Relaxed structures: Hf3Au5

Films of Hf3Au5 with (110) faces were cut to different thicknesses. Each has the bulk's composition, and bare surfaces. The in-plane lattice was held at the bulk's, and all atoms relaxed.

The (110) surface of Hf3Au5 (P4/mmm), 4.9 Å film, relaxed in r2SCAN:
16
Lattice="12.0075 0 0 0 4.9825 0 0 0 15.4723" pbc="T T F"
Au 1.411 0 6.379
Au 10.596 0 6.379
Au 2.903 2.491 6.387
Au 9.104 2.491 6.387
Hf 4.208 0 6.65
Hf 7.799 0 6.65
Hf 0 2.491 6.611
Au 6.004 2.491 6.754
Au 6.004 0 8.718
Hf 4.208 2.491 8.823
Hf 7.799 2.491 8.823
Hf 0 0 8.861
Au 2.903 0 9.085
Au 9.104 0 9.085
Au 1.411 2.491 9.093
Au 10.596 2.491 9.093

The (110) surface of Hf3Au5 (P4/mmm), 4.9 Å film, relaxed in PBEsol:
16
Lattice="11.9365 0 0 0 4.9442 0 0 0 15.4723" pbc="T T F"
Au 1.404 0 6.404
Au 10.532 0 6.404
Au 2.886 2.472 6.409
Au 9.051 2.472 6.409
Hf 4.192 0 6.644
Hf 7.744 0 6.644
Hf 0 2.472 6.609
Au 5.968 2.472 6.764
Au 5.968 0 8.709
Hf 4.192 2.472 8.828
Hf 7.744 2.472 8.828
Hf 0 0 8.864
Au 2.886 0 9.064
Au 9.051 0 9.064
Au 1.404 2.472 9.068
Au 10.532 2.472 9.068

The (110) surface of Hf3Au5 (P4/mmm), 7.4 Å film, relaxed in r2SCAN:
24
Lattice="12.0075 0 0 0 4.9825 0 0 0 17.9445" pbc="T T F"
Au 1.437 0 6.443
Au 10.571 0 6.443
Au 2.963 2.491 6.388
Au 9.045 2.491 6.388
Hf 4.324 0 6.52
Hf 7.683 0 6.52
Hf 0 2.491 6.495
Au 6.004 2.491 6.815
Hf 0 0 8.972
Au 2.949 0 8.972
Au 6.004 0 8.972
Au 9.058 0 8.972
Au 1.414 2.491 8.972
Hf 4.261 2.491 8.972
Hf 7.747 2.491 8.972
Au 10.593 2.491 8.972
Au 6.004 2.491 11.129
Hf 4.324 0 11.425
Hf 7.683 0 11.425
Hf 0 2.491 11.449
Au 1.437 0 11.501
Au 10.571 0 11.501
Au 2.963 2.491 11.556
Au 9.045 2.491 11.556

The (110) surface of Hf3Au5 (P4/mmm), 7.4 Å film, relaxed in PBEsol:
24
Lattice="11.9365 0 0 0 4.9442 0 0 0 17.9445" pbc="T T F"
Au 2.939 2.472 6.423
Au 8.998 2.472 6.423
Au 1.43 0 6.469
Hf 4.301 0 6.534
Hf 7.635 0 6.534
Au 10.506 0 6.469
Hf 0 2.472 6.508
Au 5.968 2.472 6.813
Hf 0 0 8.972
Au 2.927 0 8.972
Au 5.968 0 8.972
Au 9.01 0 8.972
Au 1.409 2.472 8.972
Hf 4.246 2.472 8.972
Hf 7.69 2.472 8.972
Au 10.528 2.472 8.972
Au 5.968 2.472 11.131
Hf 4.301 0 11.411
Hf 7.635 0 11.411
Hf 0 2.472 11.437
Au 1.43 0 11.476
Au 10.506 0 11.476
Au 2.939 2.472 11.521
Au 8.998 2.472 11.521

The (110) surface of Hf3Au5 (P4/mmm), 9.9 Å film, relaxed in r2SCAN:
32
Lattice="12.0075 0 0 0 4.9825 0 0 0 20.4168" pbc="T T F"
Au 2.952 2.491 6.333
Au 9.055 2.491 6.333
Au 1.448 0 6.402
Au 10.559 0 6.402
Hf 4.341 0 6.529
Hf 7.666 0 6.529
Hf 0 2.491 6.481
Au 6.004 2.491 6.709
Hf 0 0 8.858
Hf 4.307 2.491 8.853
Hf 7.701 2.491 8.853
Au 2.95 0 8.951
Au 9.057 0 8.951
Au 1.425 2.491 8.987
Au 10.583 2.491 8.987
Au 6.004 0 9.34
Au 6.004 2.491 11.077
Au 1.425 0 11.429
Au 10.583 0 11.429
Au 2.95 2.491 11.466
Au 9.057 2.491 11.466
Hf 4.307 0 11.564
Hf 7.701 0 11.564
Hf 0 2.491 11.559
Au 6.004 0 13.708
Hf 0 0 13.936
Hf 4.341 2.491 13.888
Hf 7.666 2.491 13.888
Au 1.448 2.491 14.015
Au 10.559 2.491 14.015
Au 2.952 0 14.084
Au 9.055 0 14.084

The (110) surface of Hf3Au5 (P4/mmm), 9.9 Å film, relaxed in PBEsol:
32
Lattice="11.9365 0 0 0 4.9442 0 0 0 20.4168" pbc="T T F"
Au 1.442 0 6.446
Au 10.494 0 6.446
Au 2.93 2.472 6.385
Au 9.006 2.472 6.385
Hf 0 2.472 6.498
Hf 4.322 0 6.557
Hf 7.614 0 6.557
Au 5.968 2.472 6.719
Hf 0 0 8.881
Hf 4.288 2.472 8.868
Hf 7.649 2.472 8.868
Au 2.926 0 8.973
Au 9.01 0 8.973
Au 1.419 2.472 8.989
Au 10.517 2.472 8.989
Au 5.968 0 9.32
Au 5.968 2.472 11.097
Au 1.419 0 11.427
Au 10.517 0 11.427
Au 2.926 2.472 11.444
Au 9.01 2.472 11.444
Hf 4.288 0 11.549
Hf 7.649 0 11.549
Hf 0 2.472 11.536
Au 5.968 0 13.698
Hf 0 0 13.919
Hf 4.322 2.472 13.86
Hf 7.614 2.472 13.86
Au 2.93 0 14.032
Au 9.006 0 14.032
Au 1.442 2.472 13.971
Au 10.494 2.472 13.971

The (110) surface of Hf3Au5 (P4/mmm), 12.4 Å film, relaxed in r2SCAN:
40
Lattice="12.0075 0 0 0 4.9825 0 0 0 22.8891" pbc="T T F"
Au 1.448 0 6.384
Au 10.56 0 6.384
Hf 0 2.491 6.443
Au 2.966 2.491 6.367
Au 9.041 2.491 6.367
Hf 4.354 0 6.512
Hf 7.653 0 6.512
Au 6.004 2.491 6.704
Hf 0 0 8.846
Au 2.941 0 8.93
Au 9.067 0 8.93
Au 1.433 2.491 8.944
Hf 4.347 2.491 8.903
Hf 7.66 2.491 8.903
Au 10.574 2.491 8.944
Au 6.004 0 9.287
Au 1.422 0 11.445
Hf 4.292 0 11.445
Hf 7.716 0 11.445
Au 10.585 0 11.445
Hf 0 2.491 11.445
Au 2.929 2.491 11.445
Au 6.004 2.491 11.445
Au 9.078 2.491 11.445
Au 6.004 0 13.602
Au 1.433 2.491 13.945
Au 10.574 2.491 13.945
Hf 0 0 14.043
Au 2.941 0 13.959
Au 9.067 0 13.959
Hf 4.347 2.491 13.986
Hf 7.66 2.491 13.986
Au 6.004 2.491 16.185
Hf 4.354 0 16.377
Hf 7.653 0 16.377
Hf 0 2.491 16.446
Au 1.448 0 16.505
Au 10.56 0 16.505
Au 2.966 2.491 16.522
Au 9.041 2.491 16.522

The (110) surface of Hf3Au5 (P4/mmm), 12.4 Å film, relaxed in PBEsol:
40
Lattice="11.9365 0 0 0 4.9442 0 0 0 22.8891" pbc="T T F"
Au 1.442 0 6.44
Au 10.495 0 6.44
Au 2.945 2.472 6.43
Au 8.991 2.472 6.43
Hf 4.337 0 6.547
Hf 7.599 0 6.547
Hf 0 2.472 6.476
Au 5.968 2.472 6.718
Hf 0 0 8.876
Hf 4.327 2.472 8.926
Hf 7.61 2.472 8.926
Au 2.918 0 8.959
Au 9.019 0 8.959
Au 1.427 2.472 8.964
Au 10.509 2.472 8.964
Au 5.968 0 9.261
Au 1.42 0 11.445
Hf 4.276 0 11.445
Hf 7.66 0 11.445
Au 10.516 0 11.445
Hf 0 2.472 11.445
Au 2.905 2.472 11.445
Au 5.968 2.472 11.445
Au 9.032 2.472 11.445
Au 5.968 0 13.628
Au 2.918 0 13.93
Au 9.019 0 13.93
Au 1.427 2.472 13.925
Au 10.509 2.472 13.925
Hf 0 0 14.013
Hf 4.327 2.472 13.963
Hf 7.61 2.472 13.963
Au 5.968 2.472 16.171
Hf 4.337 0 16.342
Hf 7.599 0 16.342
Au 1.442 0 16.449
Au 10.495 0 16.449
Hf 0 2.472 16.413
Au 2.945 2.472 16.459
Au 8.991 2.472 16.459
